Computed properties of Fe4PdAl5 (P4/mmm)

Fe4PdAl5 was built from Fe4NiAl5 (P4/mmm) by replacing Ni by Pd.

The geometry is from PBEsol (VASP, 500 eV cutoff) under symmetry constraints. Single-point runs followed with r2SCAN (VASP). Values from the machine-learned potential MACE-MPA-0 follow a separate relaxation.

Computing times, on virtual CPUs of a shared Intel Xeon server
Method | k-points | One run
PBEsol (VASP) | 12×12×3 | not given
rMS-RPBEl (VASP) | 12×12×3 | not given
r2SCAN (VASP) | 12×12×3 | not given
MACE-MPA-0 | n/a | under 1 s on 1 CPU
PBEsol+DMFT (w2dynamics) | 12×12×2 | 13 min on 8 CPUs
One run is the wall time to compute the 10-atom cell from scratch, at fixed geometry with those k-points, plus any analysis of its bands, orbitals and charges, which differs between methods. DMFT's k-points and times are for primitive cells, which can have fewer atoms, and one run covers its bands and all the iterations of its loop.

The anisotropy is the energy with the spins across an axis, as a mean over such directions, less that with them along it. Here that axis is the crystal's main axis of symmetry. It is the spin-orbit part alone, with no dipolar or shape energy, for a perfectly ordered crystal at 0 K, from the magnetic force theorem on a finer k-mesh than the one listed (in the first method, 22×22×5). In tests on 17 metals, PBEsol gave the measured sign for 16, but came within a factor of two for only 10. The spins were started parallel, and another order may lie lower.

The crystal is tetragonal (P4/mmm). Its primitive cell in POSCAR format:
Fe4PdAl5
1.0
2.8841 0 0
0 2.8841 0
0 0 14.4009
Al Fe Pd
5 4 1
Direct
0.5 0.5 0.5
0.5 0.5 0.1155
0.5 0.5 0.8845
0.5 0.5 0.3044
0.5 0.5 0.6956
0 0 0.2071
0 0 0.7929
0 0 0.403
0 0 0.597
0 0 0

At 0 K, MACE-MPA-0 finds no imaginary vibration in a supercell of 40 atoms.

Formation energy (eV/atom): PBEsol gives −0.484, MACE-MPA-0 gives −0.445
Spin moment per atom (μB): PBEsol gives 0.20, r2SCAN gives 0.33
Volume per atom (Å³): PBEsol gives 11.98, MACE-MPA-0 gives 12.19
Magnetocrystalline anisotropy (positive for an easy axis), in meV/atom: PBEsol gives 0.009

It has no band gap in PBEsol, and the states at the Fermi level are mainly Fe d. The force field EAM has no result, as it relaxes the crystal to another structure. Dynamical mean-field theory (PBEsol+DMFT in w2dynamics; U = 6.6 eV and J = 0.82 eV on Fe d) describes the paramagnet at 600 K. Such results depend on U and J. The paramagnet is a Fermi liquid. It has a mass enhancement of 1.7 and no large unscreened d moment.